LuSbO4 (C2/m)

LuSbO4 was derived from ScNbO4 (C2/m) by replacing Nb by Sb, then replacing Sc by Lu.

Structure relaxed by r2SCAN in our DFT code. Also run on that structure: the hybrid HSE06 (our DFT code) and the hybrid r2SCANh+SOC (our DFT code). Relaxed separately: PBEsol (our DFT code).

Computing times, on virtual CPUs of a shared AMD EPYC server
Method | k-points | One run
r2SCAN (our DFT code) | 7×7×4 | 1.7 min on 1 CPU
PBEsol (our DFT code) | 7×7×4 | 71 s on 1 CPU
r2SCAN (our DFT code, second run) | 7×7×4 | 55 s on 1 CPU
SCAN+rVV10 (VASP) | 7×7×4 | not given
HSE06 (our DFT code) | 4×4×3 | 53 s on 2 CPUs
r2SCANh+SOC (our DFT code) | 4×4×3 | 2 min on 8 CPUs
HSE06+BSE (VASP) | 7×7×4 | not given
One run is the wall time to compute the 12-atom cell from scratch, at fixed geometry with those k-points, plus any analysis of its bands, orbitals and charges, which differs between methods. The time of a method with +BSE in its name includes its semilocal bands and screening, but not the run whose gap it borrows.

r2SCANh is a global hybrid on r2SCAN.

{"space_group": "C2/m (No. 12)", "abc_angstrom": [13.436, 3.969, 6.946], "angles": [90, 107.02, 90], "sites": [["O", "4i", 0.0541, 0, 0.3791], ["O", "4i", 0.8704, 0, 0.0294], ["O", "4i", 0.2431, 0, 0.65], ["O", "4i", 0.3735, 0, 0.3206], ["Lu", "4i", 0.1937, 0, 0.2744], ["Sb", "4i", 0.0999, 0, 0.6896]]}

Lu has 6 O at 2.03 to 2.50 Å; Sb has 6 O at 1.87 to 2.06 Å.

At 0 K, r2SCAN finds no imaginary vibration at the zone centre.

Band gap (eV): r2SCAN gives 3.18, HSE06 gives 4.34, PBEsol gives 2.45, r2SCANh+SOC gives 4.09
Formation energy (eV/atom): r2SCAN gives −2.482, PBEsol gives −2.313
Volume per atom (Å³): r2SCAN gives 14.76, PBEsol gives 14.80
Mean static permittivity: r2SCAN gives 9.6, PBEsol gives 10.2
Bulk modulus (GPa): PBEsol gives 141
Harmonic-mean electron mass (m_e): r2SCAN gives 0.512, PBEsol gives 0.509
Mean electronic permittivity: r2SCAN gives 3.49, PBEsol gives 3.83
Shear modulus (GPa): PBEsol gives 43
Debye temperature from elasticity (K): PBEsol gives 344
Highest TO phonon at Γ (cm⁻¹): r2SCAN gives 848, PBEsol gives 824

In r2SCAN the gap is indirect; the valence edge is mainly O p; the conduction edge is mainly Sb s, O p and O s.